Relaxed structures: InGa2AlSe6

Films of InGa2AlSe6 with (001) faces were cut to different thicknesses. Each has the bulk's composition, and bare surfaces. Indices refer to the conventional cell of the ordered crystal (C2/c). The in-plane lattice was held at the bulk's, and all atoms relaxed.

The (001) surface of InGa2AlSe6 (C2/c), 6.5 Å film, relaxed in r2SCAN (VASP):
20
Lattice="8.5764 -0.004 0 -0.7496 8.5436 0 0 0 18.0879" pbc="T T F"
Se 7.035 7.778 6.051
Se 4.689 4.359 6.356
Se 1.604 2.301 6.513
In 5.053 6.836 7.285
Ga 8.405 1.027 7.49
Al 2.547 4.163 7.733
Se 2.545 6.795 8.007
Ga 6.171 3.97 8.231
Se 6.043 1.615 8.28
Se -0.049 4.764 8.254
Se 0.385 0.35 9.808
Se 5.727 5.745 9.834
Ga -0.492 6.538 9.857
Se 3.134 3.714 10.081
Al 3.132 6.346 10.355
Ga 6.6 0.934 10.598
In 0.625 3.673 10.803
Se 4.074 8.208 11.575
Se 0.989 6.149 11.732
Se 7.22 2.726 12.037

The (001) surface of InGa2AlSe6 (C2/c), 6.5 Å film, relaxed in PBEsol (VASP):
20
Lattice="8.5204 -0.006 0 -0.7467 8.4877 0 0 0 18.0879" pbc="T T F"
Se 7.041 7.674 6.118
Se 4.673 4.344 6.359
Se 1.588 2.309 6.503
In 5.037 6.791 7.365
Ga 8.366 1.023 7.517
Al 2.557 4.152 7.737
Se 2.498 6.76 8.005
Se 5.984 1.563 8.243
Se -0.044 4.752 8.207
Ga 6.121 3.926 8.256
Se 0.402 0.388 9.845
Ga -0.482 6.512 9.831
Se 5.683 5.686 9.881
Se 3.141 3.678 10.083
Al 3.082 6.286 10.351
Ga 6.54 0.921 10.571
In 0.602 3.647 10.723
Se 4.051 8.13 11.585
Se 0.966 6.094 11.729
Se 7.118 2.759 11.969

The (001) surface of InGa2AlSe6 (C2/c), 9.8 Å film, relaxed in r2SCAN (VASP):
30
Lattice="8.5764 -0.004 0 -0.7496 8.5436 0 0 0 21.3448" pbc="T T F"
Se 7.467 0.088 5.935
Se 2.232 2.42 6.167
Se 4.999 4.723 6.248
Ga 0.291 1.528 7.235
In 5.062 7.267 7.387
Al 2.92 4.25 7.509
Ga 6.074 3.832 8.149
Se -0.162 3.842 8.229
Se 2.537 6.642 8.169
Se 5.578 1.525 8.657
Se 0.892 0.516 9.441
Se 5.692 6.077 9.7
Se 2.985 3.681 9.944
Ga 7.575 7.278 10.625
Ga 4.656 2.097 10.72
In 0.008 2.705 10.672
Al 3.102 6.08 10.672
Se 0.722 5.755 11.4
Se 3.623 0.116 11.645
Se 6.328 3.391 11.904
Se 6.926 8.147 12.688
Se 1.156 2.634 13.116
Ga 1.354 0.302 13.196
Se 3.711 5.566 13.176
Al 1.294 5.74 13.835
In 4.114 8.136 13.958
Ga 7.388 2.88 14.109
Se 1.586 7.852 15.096
Se 8.108 4.891 15.178
Se 6.08 1.36 15.41

The (001) surface of InGa2AlSe6 (C2/c), 9.8 Å film, relaxed in PBEsol (VASP):
30
Lattice="8.5204 -0.006 0 -0.7467 8.4877 0 0 0 21.3448" pbc="T T F"
Se 7.362 0.115 5.951
Se 2.223 2.385 6.166
Se 4.949 4.691 6.266
Ga 0.277 1.515 7.254
In 4.999 7.206 7.401
Al 2.861 4.217 7.533
Se -0.126 3.827 8.235
Ga 6.028 3.851 8.206
Se 2.485 6.613 8.204
Se 5.639 1.508 8.703
Se 0.963 0.507 9.431
Se 5.638 6.019 9.715
Se 2.938 3.63 9.959
Ga 7.537 7.248 10.612
Ga 4.644 2.096 10.733
In -0.014 2.663 10.672
Al 3.075 6.034 10.672
Se 0.693 5.689 11.386
Se 3.584 0.098 11.63
Se 6.273 3.443 11.914
Se 6.864 8.189 12.642
Ga 1.391 0.298 13.139
Se 1.155 2.653 13.11
Se 3.703 5.496 13.141
Al 1.284 5.662 13.812
In 4.076 8.053 13.944
Ga 7.338 2.847 14.091
Se 1.574 7.783 15.079
Se 8.035 4.862 15.179
Se 6.074 1.296 15.394

The (001) surface of InGa2AlSe6 (C2/c), 13.0 Å film, relaxed in r2SCAN (VASP):
40
Lattice="8.5764 -0.004 0 -0.7496 8.5436 0 0 0 24.6016" pbc="T T F"
Se 7.763 0.045 6.026
Se 2.154 2.642 6.09
Se 5.045 4.845 6.187
Ga 0.413 1.607 7.338
Al 2.97 4.403 7.434
Ga 6.068 3.345 7.64
In 5.347 7.327 7.552
Se 2.641 6.748 8.107
Se 5.01 1.336 8.185
Se 8.226 3.898 8.212
Se 0.919 0.772 9.645
Se 3.097 3.828 9.835
Se 5.813 6.318 9.904
Ga 4.606 1.96 10.43
Al 3.261 6.296 10.556
In 0.317 3.173 10.751
Ga 7.622 7.556 10.872
Se 0.772 5.877 11.468
Se 3.693 0.077 11.577
Se 6.329 3.112 11.609
Se 1.661 2.872 13.025
Se 6.852 8.377 12.992
Se 3.833 5.616 13.134
Ga 5.558 3.933 13.73
In 4.288 8.32 13.851
Al 1.343 5.197 14.045
Ga 0.748 0.99 14.172
Se 7.368 5.171 14.697
Se 1.508 7.665 14.766
Se 4.435 2.177 14.957
Se 0.344 1.614 16.416
Se 4.955 7.591 16.389
Se 1.963 4.745 16.495
In 7.834 4.162 17.05
Ga 7.113 8.144 16.961
Al 1.634 7.09 17.167
Ga 4.941 1.342 17.264
Se -0.441 6.648 18.414
Se 3.2 0.308 18.512
Se 6.167 2.9 18.575

The (001) surface of InGa2AlSe6 (C2/c), 13.0 Å film, relaxed in PBEsol (VASP):
40
Lattice="8.5204 -0.006 0 -0.7467 8.4877 0 0 0 24.6016" pbc="T T F"
Se 7.659 0.07 6.035
Se 2.112 2.641 6.092
Se 4.992 4.841 6.211
Ga 0.376 1.606 7.356
Al 2.913 4.396 7.458
In 5.292 7.287 7.593
Ga 5.968 3.346 7.719
Se 4.882 1.313 8.177
Se 8.161 3.873 8.244
Se 2.587 6.738 8.159
Se 0.988 0.743 9.63
Se 3.081 3.808 9.853
Se 5.775 6.241 9.922
Ga 4.567 1.917 10.447
Al 3.236 6.259 10.589
In 0.339 3.116 10.752
Ga 7.574 7.519 10.874
Se 0.762 5.825 11.479
Se 3.587 0.079 11.609
Se 6.29 3.119 11.584
Se 1.731 2.85 12.992
Se 6.802 8.292 13.018
Se 3.81 5.591 13.123
Ga 5.518 3.892 13.728
In 4.233 8.301 13.85
Al 1.335 5.157 14.012
Ga 0.752 1.012 14.155
Se 7.317 5.169 14.68
Se 1.491 7.608 14.749
Se 4.33 2.186 14.972
Se 0.436 1.616 16.425
Se 1.985 4.679 16.443
Se 4.931 7.538 16.357
Ga 7.124 8.065 16.882
In 7.8 4.123 17.008
Al 1.658 7.02 17.144
Ga 4.943 1.323 17.246
Se -0.42 6.575 18.39
Se 3.206 0.288 18.509
Se 6.18 2.853 18.566
